Relaxed structures: Ca2Mn2O2SSe

One point defect at a time was put into Ca2Mn2O2SSe: O vacancy (site 2 of 2); Mn vacancy (9-fold site); Se vacancy. The perfect cell has 32 atoms. Its lattice was held, and the atoms relaxed.

A neutral O vacancy (site 2 of 2) in Ca2Mn2O2SSe (P1), 32-atom cell, spin-polarized, relaxed in HSE06:
31
Lattice="-6.7918 -5.7405 -0.0118 6.8143 -1.9139 -5.8716 6.7699 -1.9138 5.895" pbc="T T T"
Mn 2.879 -5.733 -5.046
O 3.22 -1.868 -3.247
S -0.02 -7.634 -2.964
S 6.745 -5.738 -2.959
Ca 4.563 -3.679 -2.945
Mn 1.551 -5.719 -2.44
Mn 8.236 -3.821 -2.356
Mn 1.453 -1.955 -2.357
O 1.257 -5.731 -0.418
O 8.082 -7.654 -0.346
O 8.051 -3.816 -0.344
O 1.252 -1.932 -0.345
Se 4.538 -7.668 -0.053
Se 4.536 -3.814 -0.055
Ca 0.057 -7.632 -0.022
Ca -6.713 -5.744 0.005
Se -2.323 -5.711 -0.021
Ca 6.866 -5.743 0.032
Ca 0.032 -3.84 -0.002
Mn 2.958 -5.737 0.565
Mn 9.734 -3.826 0.662
Mn 2.939 -1.925 0.654
O 3.164 -5.737 2.566
O 3.199 -1.966 2.64
Ca 4.452 -7.613 2.935
Ca -2.248 -5.896 2.93
S 6.718 -5.745 2.938
Ca 4.461 -3.872 2.932
S 6.785 -1.931 2.912
Mn 1.428 -5.728 3.516
Se 4.462 -3.855 5.867

A neutral O vacancy (site 2 of 2) in Ca2Mn2O2SSe (P1), 32-atom cell, spin-polarized, relaxed in PBEsol (doubtful: it relaxed to a cell whose proportions differ from the given one's by over 8%):
31
Lattice="-6.5654 -5.642 -0.1177 6.4967 -1.8833 -5.6239 6.6366 -1.8809 5.8561" pbc="T T T"
Se 4.25 -3.77 -5.62
Mn 2.684 -5.625 -4.887
O 3.088 -1.84 -3.072
S -0.051 -7.499 -2.879
S -0.072 -3.789 -2.868
S 6.461 -5.635 -2.763
Ca 4.311 -7.609 -2.745
Ca 4.313 -3.683 -2.745
Mn 1.423 -5.637 -2.482
Mn 7.853 -3.753 -2.311
O 1.303 -5.634 -0.501
O 1.321 -1.905 -0.454
O 7.908 -7.514 -0.329
O 7.889 -3.759 -0.344
Ca -6.416 -5.644 -0.11
Ca 0.122 -7.508 -0.022
Se -2.282 -5.631 0.01
Ca 0.096 -3.775 0
Se 4.343 -7.554 0.091
Ca 6.693 -5.641 0.132
Se 4.353 -3.733 0.094
Mn 2.813 -5.633 0.675
Mn 2.742 -1.895 0.807
Mn 9.313 -3.774 0.915
O 3.117 -5.636 2.584
O 3.155 -1.931 2.676
Ca 4.36 -7.49 2.986
Ca 4.376 -3.797 2.987
S 6.611 -1.892 2.964
Mn 1.359 -5.616 3.332
Mn 7.934 -3.815 3.435

A neutral O vacancy (site 2 of 2) in Ca2Mn2O2SSe (P1), 32-atom cell, spin-polarized, relaxed in r2SCAN:
31
Lattice="-6.7229 -5.7306 -0.0273 6.7318 -1.9108 -5.8296 6.7147 -1.9105 5.8838" pbc="T T T"
Mn 2.827 -5.722 -4.993
O 3.185 -1.867 -3.219
S -0.016 -7.616 -2.945
S 6.683 -5.729 -2.926
Ca 4.499 -3.692 -2.911
Mn 1.541 -5.712 -2.458
Mn 1.422 -1.955 -2.362
Mn 8.135 -3.811 -2.347
O 1.257 -5.72 -0.446
O 1.25 -1.932 -0.365
O 8.026 -7.641 -0.345
O 7.982 -3.808 -0.35
Se 4.481 -7.657 -0.027
Ca 0.063 -7.616 -0.023
Se 11.143 -5.757 0.032
Ca -6.634 -5.733 -0.01
Se -2.322 -5.704 -0.015
Ca 6.809 -5.734 0.048
Ca 0.035 -3.837 -0.004
Se 4.48 -3.805 -0.028
Mn 2.921 -5.726 0.572
Mn 9.618 -3.817 0.703
Mn 2.89 -1.926 0.68
O 3.139 -5.726 2.555
O 3.177 -1.962 2.641
Ca 4.415 -7.602 2.941
Ca -2.231 -5.866 2.921
S 6.671 -5.742 2.947
Ca 4.427 -3.863 2.939
S 6.736 -1.926 2.919
Mn 1.414 -5.717 3.487

A neutral Mn vacancy (9-fold site) in Ca2Mn2O2SSe (P1), 32-atom cell, spin-polarized, relaxed in HSE06:
31
Lattice="-6.7918 -5.7405 -0.0118 6.8143 -1.9139 -5.8716 6.7699 -1.9138 5.895" pbc="T T T"
O 3.233 -1.954 -3.251
S 0.051 -7.613 -2.984
Ca 4.456 -7.608 -2.979
Ca 4.447 -3.865 -2.984
O 3.16 -5.732 -2.746
Mn 1.443 -5.723 -2.34
Mn 8.294 -3.799 -2.334
Mn 1.483 -1.952 -2.346
O 7.78 -7.675 -0.619
O 1.325 -5.709 -0.516
O 8.059 -3.816 -0.34
O 1.288 -1.943 -0.349
Ca 0.039 -7.65 -0.018
Se 4.515 -7.667 -0.013
Se -2.227 -5.712 -0.042
Ca 6.864 -5.739 0.009
Ca -0.005 -3.79 -0.007
Se 4.58 -3.815 -0.017
Ca 0.029 -0.049 -0.012
Mn 3.023 -5.726 0.553
Mn 9.774 -3.874 0.636
Mn 3.007 -1.865 0.615
O 3.051 -5.725 2.575
O 3.232 -1.895 2.624
S 0.129 -7.621 2.869
S 6.769 -5.78 2.909
S 0.107 -3.86 2.885
Ca 4.422 -7.69 2.968
Ca 4.432 -3.805 2.971
Mn 1.458 -5.749 3.571
Se 4.508 -3.864 5.846

A neutral Mn vacancy (9-fold site) in Ca2Mn2O2SSe (P1), 32-atom cell, spin-polarized, relaxed in PBEsol (doubtful: it relaxed to a cell whose proportions differ from the given one's by over 8%):
31
Lattice="-6.5654 -5.642 -0.1177 6.4967 -1.8833 -5.6239 6.6366 -1.8809 5.8561" pbc="T T T"
O 3.114 -1.904 -3.104
S 0.036 -7.478 -2.914
Ca -2.279 -5.651 -2.854
Ca 4.271 -7.47 -2.809
Ca 4.289 -3.817 -2.798
O 3.06 -5.635 -2.688
Mn 1.331 -5.614 -2.291
Mn 7.911 -3.728 -2.293
O 7.527 -7.549 -0.535
O 1.305 -5.598 -0.446
O 1.325 -1.923 -0.442
O 7.919 -3.751 -0.338
Ca 0.091 -7.51 -0.022
Se -2.217 -5.653 -0.034
Ca 0.019 -3.739 0.001
Ca 0.065 -0.056 -0.015
Se 4.283 -7.538 0.1
Ca 6.69 -5.631 0.107
Se 4.391 -3.752 0.094
Se 10.869 -5.652 0.203
Mn 2.86 -5.608 0.686
Mn 2.813 -1.882 0.75
Mn 9.355 -3.781 0.89
O 3.061 -5.624 2.605
O 3.19 -1.881 2.635
S 0.159 -7.532 2.801
S 0.13 -3.766 2.824
S 6.623 -5.674 2.937
Ca 4.375 -3.75 3.005
Mn 1.386 -5.652 3.376
Mn 7.978 -3.817 3.469

A neutral Mn vacancy (9-fold site) in Ca2Mn2O2SSe (P1), 32-atom cell, spin-polarized, relaxed in r2SCAN:
31
Lattice="-6.7229 -5.7306 -0.0273 6.7318 -1.9108 -5.8296 6.7147 -1.9105 5.8838" pbc="T T T"
O 3.196 -1.947 -3.233
S 0.057 -7.601 -2.966
Ca 4.41 -7.596 -2.954
Ca 4.408 -3.86 -2.957
O 3.139 -5.724 -2.749
Mn 1.418 -5.708 -2.335
Mn 8.199 -3.79 -2.317
Mn 1.458 -1.955 -2.344
O 7.715 -7.662 -0.591
O 1.313 -5.695 -0.505
O 1.279 -1.945 -0.364
O 7.986 -3.806 -0.339
Se 4.447 -7.65 -0.001
Ca 0.045 -7.631 -0.016
Se -2.232 -5.71 -0.041
Ca 6.804 -5.73 0.029
Ca -0.008 -3.79 -0.005
Se 4.518 -3.81 -0.004
Ca 0.038 -0.047 -0.007
Mn 2.983 -5.711 0.573
Mn 2.96 -1.877 0.635
Mn 9.661 -3.861 0.671
O 3.042 -5.715 2.57
O 3.208 -1.897 2.619
S 0.141 -7.618 2.862
S 6.717 -5.766 2.916
S 0.123 -3.847 2.876
Ca 4.385 -7.669 2.968
Ca 4.403 -3.802 2.973
Mn 1.436 -5.738 3.539
Se 4.45 -3.854 5.837

A neutral Se vacancy in Ca2Mn2O2SSe (P1), 32-atom cell, spin-polarized, relaxed in HSE06:
31
Lattice="-6.7918 -5.7405 -0.0118 6.8143 -1.9139 -5.8716 6.7699 -1.9138 5.895" pbc="T T T"
Ca 0.072 -7.657 -5.838
O 3.192 -5.811 -3.317
O 3.204 -1.923 -3.265
Ca 4.433 -3.885 -2.991
Ca 4.489 -7.652 -2.898
S 6.712 -1.909 -2.917
Mn 1.441 -5.759 -2.383
Mn 8.239 -3.81 -2.387
Mn 1.457 -1.89 -2.329
O 8.079 -3.833 -0.353
O 8.082 -7.674 -0.285
O 1.22 -5.75 -0.343
O 1.31 -1.874 -0.309
Se 4.466 -3.737 -0.071
Se 4.528 -7.641 0.003
Ca 0.143 -3.766 0.037
Ca 6.864 -1.956 0.019
Ca 6.895 -5.753 0.058
Mn -3.718 -4.213 0.524
Mn 3.094 -1.52 0.529
Mn 2.936 -5.721 0.64
Mn 9.778 -3.861 0.64
O 3.184 -5.732 2.624
O 3.178 -1.842 2.558
S -0.042 -7.644 2.902
S -0.024 -3.847 2.919
Ca 4.418 -3.774 2.885
Ca 4.405 -7.652 3.018
S 6.75 -5.732 2.971
Mn 1.446 -5.758 3.576
Se 4.471 -3.946 5.812

A neutral Se vacancy in Ca2Mn2O2SSe (P1), 32-atom cell, spin-polarized, relaxed in PBEsol (doubtful: it relaxed to a cell whose proportions differ from the given one's by over 8%):
31
Lattice="-6.5654 -5.642 -0.1177 6.4967 -1.8833 -5.6239 6.6366 -1.8809 5.8561" pbc="T T T"
Ca 6.514 -1.893 -5.593
O 3.023 -5.755 -3.235
O 3.11 -1.9 -3.082
S -0.001 -3.743 -2.854
Ca 4.243 -3.854 -2.825
Ca 4.323 -7.517 -2.742
Ca -2.298 -5.637 -2.726
S 6.465 -1.884 -2.738
Mn 1.311 -5.681 -2.353
Mn 7.883 -3.724 -2.261
O 1.245 -5.656 -0.38
O 1.314 -1.817 -0.384
O 7.878 -3.756 -0.295
O 7.856 -7.575 -0.235
Ca 0.171 -3.703 0.021
Se 4.25 -3.675 0.035
Se 4.331 -7.508 0.131
Ca 6.648 -1.914 0.136
Ca 6.705 -5.657 0.151
Mn -3.617 -4.211 0.453
Mn 2.954 -1.443 0.575
Mn 2.769 -5.646 0.784
Mn 9.362 -3.762 0.901
O 3.107 -1.768 2.503
O 3.177 -5.624 2.657
S 0.084 -3.785 2.866
Ca 4.314 -3.68 2.91
S 6.573 -1.873 2.972
Mn 1.428 -5.698 3.431
Mn 7.98 -3.707 3.505
Se 4.329 -3.882 5.776

A neutral Se vacancy in Ca2Mn2O2SSe (P1), 32-atom cell, spin-polarized, relaxed in r2SCAN:
31
Lattice="-6.7229 -5.7306 -0.0273 6.7318 -1.9108 -5.8296 6.7147 -1.9105 5.8838" pbc="T T T"
Ca 0.048 -7.646 -5.805
O 3.137 -5.817 -3.332
O 3.169 -1.924 -3.248
Ca 4.373 -3.891 -2.972
Ca 4.443 -7.638 -2.875
S -0.002 -3.804 -2.901
S 6.644 -1.907 -2.883
Ca -2.347 -5.727 -2.85
Mn 1.417 -5.755 -2.372
Mn 8.145 -3.797 -2.365
Mn 1.449 -1.881 -2.303
O 1.207 -5.743 -0.352
O 8.01 -7.662 -0.256
O 8.003 -3.822 -0.35
O 1.309 -1.869 -0.3
Se 4.388 -3.724 -0.061
Se 4.463 -7.626 0.02
Ca 0.143 -3.76 0.045
Ca 6.79 -1.953 0.042
Ca 6.828 -5.74 0.08
Mn -3.668 -4.258 0.491
Mn 3.075 -1.47 0.512
Mn 2.892 -5.713 0.653
Mn 9.667 -3.85 0.67
O 3.138 -1.825 2.518
O 3.163 -5.716 2.613
S -0.013 -7.632 2.909
S 0.008 -3.846 2.923
Ca 4.375 -3.757 2.879
Mn 1.456 -5.756 3.582
Se 4.405 -3.949 5.796
